Relaxed structures: FeNiAs

In FeNiAs, every As atom was replaced by P or Sb. Each began in the structure of FeNiAs, and the atoms and the lattice relaxed within its symmetry.

FeNiAs (P-62m), spin-polarized, not the ground state, relaxed in WC (GPAW):
{"group": "P-62m", "cell": {"a": 5.98, "c": 3.511}, "sites": [["As", "1a", 0, 0, 0], ["As", "2d", "1/3", "2/3", 0.5], ["Fe", "3f", 0, 0.5951, 0], ["Ni", "3g", 0, 0.2552, 0.5]]}

FeNiAs (P-62m), spin-polarized, not the ground state, relaxed in BEEF-vdW (VASP) (doubtful):
{"group": "P-62m", "cell": {"a": 6.04, "c": 3.675}, "sites": [["As", "1a", 0, 0, 0], ["As", "2d", "1/3", "2/3", 0.5], ["Fe", "3f", 0, 0.5868, 0], ["Ni", "3g", 0, 0.25, 0.5]]}

FeNiAs (P-62m), spin-polarized, not the ground state, relaxed in TPSS (VASP) (doubtful):
{"group": "P-62m", "cell": {"a": 5.962, "c": 3.603}, "sites": [["As", "1a", 0, 0, 0], ["As", "2d", "1/3", "2/3", 0.5], ["Fe", "3f", 0, 0.5858, 0], ["Ni", "3g", 0, 0.2497, 0.5]]}

FeNiP (P-62m), spin-polarized, relaxed in PBEsol (VASP):
{"group": "P-62m", "cell": {"a": 5.707, "c": 3.367}, "sites": [["Fe", "3f", 0, 0.5987, 0], ["Ni", "3g", 0, 0.2568, 0.5], ["P", "1a", 0, 0, 0], ["P", "2d", "1/3", "2/3", 0.5]]}

FeNiP (P-62m), spin-polarized, relaxed in WC (GPAW):
{"group": "P-62m", "cell": {"a": 5.732, "c": 3.383}, "sites": [["Fe", "3f", 0, 0.5991, 0], ["Ni", "3g", 0, 0.2573, 0.5], ["P", "1a", 0, 0, 0], ["P", "2d", "1/3", "2/3", 0.5]]}

FeNiP (P-62m), spin-polarized, relaxed in BEEF-vdW (VASP):
{"group": "P-62m", "cell": {"a": 5.803, "c": 3.402}, "sites": [["Fe", "3f", 0, 0.5991, 0], ["Ni", "3g", 0, 0.2576, 0.5], ["P", "1a", 0, 0, 0], ["P", "2d", "1/3", "2/3", 0.5]]}

FeNiP (P-62m), spin-polarized, relaxed in TPSS (VASP):
{"group": "P-62m", "cell": {"a": 5.741, "c": 3.368}, "sites": [["Fe", "3f", 0, 0.598, 0], ["Ni", "3g", 0, 0.2564, 0.5], ["P", "1a", 0, 0, 0], ["P", "2d", "1/3", "2/3", 0.5]]}

FeNiSb (P-62m), spin-polarized, not the ground state, unstable to distortion according to a learned potential, relaxed in WC (GPAW):
{"group": "P-62m", "cell": {"a": 6.245, "c": 3.885}, "sites": [["Fe", "3f", 0, 0.5731, 0], ["Ni", "3g", 0, 0.2427, 0.5], ["Sb", "1a", 0, 0, 0], ["Sb", "2d", "1/3", "2/3", 0.5]]}

FeNiSb (P-62m), spin-polarized, not the ground state, unstable to distortion according to a learned potential, relaxed in BEEF-vdW (VASP):
{"group": "P-62m", "cell": {"a": 6.335, "c": 4.01}, "sites": [["Fe", "3f", 0, 0.5701, 0], ["Ni", "3g", 0, 0.2403, 0.5], ["Sb", "1a", 0, 0, 0], ["Sb", "2d", "1/3", "2/3", 0.5]]}

FeNiSb (P-62m), spin-polarized, not the ground state, unstable to distortion according to a learned potential, relaxed in MS-PBEl (VASP):
{"group": "P-62m", "cell": {"a": 6.33, "c": 3.904}, "sites": [["Fe", "3f", 0, 0.57, 0], ["Ni", "3g", 0, 0.243, 0.5], ["Sb", "1a", 0, 0, 0], ["Sb", "2d", "1/3", "2/3", 0.5]]}

FeNiSb (P-62m), spin-polarized, not the ground state, unstable to distortion according to a learned potential, relaxed in TPSS (VASP):
{"group": "P-62m", "cell": {"a": 6.23, "c": 3.953}, "sites": [["Fe", "3f", 0, 0.5676, 0], ["Ni", "3g", 0, 0.2391, 0.5], ["Sb", "1a", 0, 0, 0], ["Sb", "2d", "1/3", "2/3", 0.5]]}

FeNiP (P-62m), held on the lattice of FeNiAs, spin-polarized, relaxed in PBEsol (VASP):
{"group": "P-62m", "cell": {"a": 5.955, "c": 3.492}, "sites": [["Fe", "3f", 0, 0.606, 0], ["Ni", "3g", 0, 0.2612, 0.5], ["P", "1a", 0, 0, 0], ["P", "2d", "1/3", "2/3", 0.5]]}

FeNiP (P-62m), held on the lattice of FeNiAs, spin-polarized, relaxed in WC (GPAW):
{"group": "P-62m", "cell": {"a": 5.98, "c": 3.511}, "sites": [["Fe", "3f", 0, 0.606, 0], ["Ni", "3g", 0, 0.2616, 0.5], ["P", "1a", 0, 0, 0], ["P", "2d", "1/3", "2/3", 0.5]]}

FeNiP (P-62m), held on the lattice of FeNiAs, spin-polarized, relaxed in BEEF-vdW (VASP) (doubtful):
{"group": "P-62m", "cell": {"a": 6.04, "c": 3.675}, "sites": [["Fe", "3f", 0, 0.599, 0], ["Ni", "3g", 0, 0.2564, 0.5], ["P", "1a", 0, 0, 0], ["P", "2d", "1/3", "2/3", 0.5]]}

FeNiP (P-62m), held on the lattice of FeNiAs, spin-polarized, relaxed in TPSS (VASP) (doubtful):
{"group": "P-62m", "cell": {"a": 5.962, "c": 3.603}, "sites": [["Fe", "3f", 0, 0.5959, 0], ["Ni", "3g", 0, 0.2548, 0.5], ["P", "1a", 0, 0, 0], ["P", "2d", "1/3", "2/3", 0.5]]}
